Relaxed structures: KLiCu2Br4

A uniaxial stress strained KLiCu2Br4 along [010]. Positive strain is tensile. Indices refer to the conventional cell of the ordered crystal (I222). The atoms and the rest of the lattice relaxed, so that the only stress is the imposed one.

KLiCu2Br4 (I222), relaxed in HISS (our DFT code):
{"group": "I222", "cell": {"a": 6.813, "b": 7.915, "c": 8.49}, "sites": [["Br", "8k", 0.2324, 0.1726, 0.3301], ["Cu", "4j", 0, 0.5, 0.1627], ["K", "2a", 0, 0, 0], ["Li", "2c", 0, 0, 0.5]]}

KLiCu2Br4 (I222), relaxed in PBEsol+D3 (SIESTA):
{"group": "I222", "cell": {"a": 6.663, "b": 7.429, "c": 7.864}, "sites": [["Br", "8k", 0.2279, 0.1931, 0.3238], ["Cu", "4j", 0, 0.5, 0.1617], ["K", "2a", 0, 0, 0], ["Li", "2c", 0, 0, 0.5]]}

KLiCu2Br4 (I222), -1% uniaxial strain along [010], relaxed in HSE06 (our DFT code):
{"group": "I222", "cell": {"a": 6.834, "b": 7.971, "c": 8.612}, "sites": [["Br", "8k", 0.2326, 0.1713, 0.3317], ["Cu", "4j", 0, 0.5, 0.1565], ["K", "2a", 0, 0, 0], ["Li", "2c", 0, 0, 0.5]]}

KLiCu2Br4 (I222), -1% uniaxial strain along [010], relaxed in PBEsol (our DFT code):
{"group": "I222", "cell": {"a": 6.692, "b": 7.638, "c": 8.347}, "sites": [["Br", "8k", 0.2328, 0.1797, 0.3264], ["Cu", "4j", 0, 0.5, 0.1504], ["K", "2a", 0, 0, 0], ["Li", "2c", 0, 0, 0.5]]}

KLiCu2Br4 (I222), -1% uniaxial strain along [010], relaxed in r2SCAN (our DFT code):
{"group": "I222", "cell": {"a": 6.8, "b": 7.755, "c": 8.407}, "sites": [["Br", "8k", 0.2335, 0.1769, 0.328], ["Cu", "4j", 0, 0.5, 0.1505], ["K", "2a", 0, 0, 0], ["Li", "2c", 0, 0, 0.5]]}

KLiCu2Br4 (I222), -1% uniaxial strain along [010], relaxed in HISS (our DFT code):
{"group": "I222", "cell": {"a": 6.825, "b": 7.831, "c": 8.52}, "sites": [["Br", "8k", 0.2322, 0.1739, 0.3307], ["Cu", "4j", 0, 0.5, 0.1627], ["K", "2a", 0, 0, 0], ["Li", "2c", 0, 0, 0.5]]}

KLiCu2Br4 (I222), -1% uniaxial strain along [010], relaxed in PBEsol+D3 (SIESTA):
{"group": "I222", "cell": {"a": 6.677, "b": 7.354, "c": 7.886}, "sites": [["Br", "8k", 0.2271, 0.1941, 0.324], ["Cu", "4j", 0, 0.5, 0.1615], ["K", "2a", 0, 0, 0], ["Li", "2c", 0, 0, 0.5]]}

KLiCu2Br4 (I222), -0.5% uniaxial strain along [010], relaxed in HSE06 (our DFT code):
{"group": "I222", "cell": {"a": 6.827, "b": 8.011, "c": 8.593}, "sites": [["Br", "8k", 0.2328, 0.1709, 0.3317], ["Cu", "4j", 0, 0.5, 0.1557], ["K", "2a", 0, 0, 0], ["Li", "2c", 0, 0, 0.5]]}

KLiCu2Br4 (I222), -0.5% uniaxial strain along [010], relaxed in PBEsol (our DFT code):
{"group": "I222", "cell": {"a": 6.685, "b": 7.676, "c": 8.335}, "sites": [["Br", "8k", 0.233, 0.1792, 0.3262], ["Cu", "4j", 0, 0.5, 0.1506], ["K", "2a", 0, 0, 0], ["Li", "2c", 0, 0, 0.5]]}

KLiCu2Br4 (I222), -0.5% uniaxial strain along [010], relaxed in r2SCAN (our DFT code):
{"group": "I222", "cell": {"a": 6.793, "b": 7.794, "c": 8.395}, "sites": [["Br", "8k", 0.2337, 0.1764, 0.3278], ["Cu", "4j", 0, 0.5, 0.1506], ["K", "2a", 0, 0, 0], ["Li", "2c", 0, 0, 0.5]]}

KLiCu2Br4 (I222), -0.5% uniaxial strain along [010], relaxed in HISS (our DFT code):
{"group": "I222", "cell": {"a": 6.818, "b": 7.871, "c": 8.506}, "sites": [["Br", "8k", 0.2323, 0.1733, 0.3305], ["Cu", "4j", 0, 0.5, 0.1625], ["K", "2a", 0, 0, 0], ["Li", "2c", 0, 0, 0.5]]}

KLiCu2Br4 (I222), -0.5% uniaxial strain along [010], relaxed in PBEsol+D3 (SIESTA):
{"group": "I222", "cell": {"a": 6.669, "b": 7.391, "c": 7.879}, "sites": [["Br", "8k", 0.2275, 0.1937, 0.3241], ["Cu", "4j", 0, 0.5, 0.1614], ["K", "2a", 0, 0, 0], ["Li", "2c", 0, 0, 0.5]]}

KLiCu2Br4 (I222), +0.5% uniaxial strain along [010], relaxed in HSE06 (our DFT code):
{"group": "I222", "cell": {"a": 6.818, "b": 8.092, "c": 8.563}, "sites": [["Br", "8k", 0.233, 0.1695, 0.331], ["Cu", "4j", 0, 0.5, 0.1561], ["K", "2a", 0, 0, 0], ["Li", "2c", 0, 0, 0.5]]}

KLiCu2Br4 (I222), +0.5% uniaxial strain along [010], relaxed in PBEsol (our DFT code):
{"group": "I222", "cell": {"a": 6.669, "b": 7.754, "c": 8.312}, "sites": [["Br", "8k", 0.2333, 0.1782, 0.3259], ["Cu", "4j", 0, 0.5, 0.151], ["K", "2a", 0, 0, 0], ["Li", "2c", 0, 0, 0.5]]}

KLiCu2Br4 (I222), +0.5% uniaxial strain along [010], relaxed in r2SCAN (our DFT code):
{"group": "I222", "cell": {"a": 6.779, "b": 7.872, "c": 8.369}, "sites": [["Br", "8k", 0.234, 0.1753, 0.3274], ["Cu", "4j", 0, 0.5, 0.151], ["K", "2a", 0, 0, 0], ["Li", "2c", 0, 0, 0.5]]}

KLiCu2Br4 (I222), +0.5% uniaxial strain along [010], relaxed in HISS (our DFT code):
{"group": "I222", "cell": {"a": 6.808, "b": 7.95, "c": 8.476}, "sites": [["Br", "8k", 0.2325, 0.172, 0.3298], ["Cu", "4j", 0, 0.5, 0.1628], ["K", "2a", 0, 0, 0], ["Li", "2c", 0, 0, 0.5]]}

KLiCu2Br4 (I222), +0.5% uniaxial strain along [010], relaxed in PBEsol+D3 (SIESTA):
{"group": "I222", "cell": {"a": 6.656, "b": 7.465, "c": 7.856}, "sites": [["Br", "8k", 0.2282, 0.1925, 0.3237], ["Cu", "4j", 0, 0.5, 0.1617], ["K", "2a", 0, 0, 0], ["Li", "2c", 0, 0, 0.5]]}

KLiCu2Br4 (I222), +1% uniaxial strain along [010], relaxed in HSE06 (our DFT code):
{"group": "I222", "cell": {"a": 6.813, "b": 8.132, "c": 8.548}, "sites": [["Br", "8k", 0.233, 0.1688, 0.3306], ["Cu", "4j", 0, 0.5, 0.1563], ["K", "2a", 0, 0, 0], ["Li", "2c", 0, 0, 0.5]]}

KLiCu2Br4 (I222), +1% uniaxial strain along [010], relaxed in PBEsol (our DFT code):
{"group": "I222", "cell": {"a": 6.662, "b": 7.792, "c": 8.301}, "sites": [["Br", "8k", 0.2334, 0.1777, 0.3257], ["Cu", "4j", 0, 0.5, 0.1511], ["K", "2a", 0, 0, 0], ["Li", "2c", 0, 0, 0.5]]}

KLiCu2Br4 (I222), +1% uniaxial strain along [010], relaxed in r2SCAN (our DFT code):
{"group": "I222", "cell": {"a": 6.772, "b": 7.911, "c": 8.357}, "sites": [["Br", "8k", 0.2341, 0.1748, 0.3272], ["Cu", "4j", 0, 0.5, 0.1512], ["K", "2a", 0, 0, 0], ["Li", "2c", 0, 0, 0.5]]}

KLiCu2Br4 (I222), +1% uniaxial strain along [010], relaxed in HISS (our DFT code):
{"group": "I222", "cell": {"a": 6.803, "b": 7.989, "c": 8.462}, "sites": [["Br", "8k", 0.2326, 0.1714, 0.3295], ["Cu", "4j", 0, 0.5, 0.1629], ["K", "2a", 0, 0, 0], ["Li", "2c", 0, 0, 0.5]]}

KLiCu2Br4 (I222), +1% uniaxial strain along [010], relaxed in PBEsol+D3 (SIESTA):
{"group": "I222", "cell": {"a": 6.649, "b": 7.502, "c": 7.849}, "sites": [["Br", "8k", 0.2286, 0.192, 0.3236], ["Cu", "4j", 0, 0.5, 0.1617], ["K", "2a", 0, 0, 0], ["Li", "2c", 0, 0, 0.5]]}

KLiCu2Br4 (I222), +1% uniaxial strain along [010], other dimensions held, relaxed in HSE06 (our DFT code):
{"group": "I222", "cell": {"a": 6.825, "b": 8.132, "c": 8.585}, "sites": [["Br", "8k", 0.2332, 0.1685, 0.331], ["Cu", "4j", 0, 0.5, 0.1558], ["K", "2a", 0, 0, 0], ["Li", "2c", 0, 0, 0.5]]}

KLiCu2Br4 (I222), +1% uniaxial strain along [010], other dimensions held, relaxed in PBEsol (our DFT code):
{"group": "I222", "cell": {"a": 6.677, "b": 7.792, "c": 8.324}, "sites": [["Br", "8k", 0.2337, 0.1773, 0.3259], ["Cu", "4j", 0, 0.5, 0.1507], ["K", "2a", 0, 0, 0], ["Li", "2c", 0, 0, 0.5]]}

KLiCu2Br4 (I222), +1% uniaxial strain along [010], other dimensions held, relaxed in r2SCAN (our DFT code):
{"group": "I222", "cell": {"a": 6.786, "b": 7.911, "c": 8.381}, "sites": [["Br", "8k", 0.2343, 0.1744, 0.3274], ["Cu", "4j", 0, 0.5, 0.1508], ["K", "2a", 0, 0, 0], ["Li", "2c", 0, 0, 0.5]]}

KLiCu2Br4 (I222), +1% uniaxial strain along [010], other dimensions held, relaxed in HISS (our DFT code):
{"group": "I222", "cell": {"a": 6.813, "b": 7.989, "c": 8.479}, "sites": [["Br", "8k", 0.2326, 0.171, 0.3295], ["Cu", "4j", 0, 0.5, 0.163], ["K", "2a", 0, 0, 0], ["Li", "2c", 0, 0, 0.5]]}

KLiCu2Br4 (I222), +1% uniaxial strain along [010], other dimensions held, relaxed in PBEsol+D3 (SIESTA):
{"group": "I222", "cell": {"a": 6.663, "b": 7.502, "c": 7.865}, "sites": [["Br", "8k", 0.2289, 0.1917, 0.3236], ["Cu", "4j", 0, 0.5, 0.1614], ["K", "2a", 0, 0, 0], ["Li", "2c", 0, 0, 0.5]]}
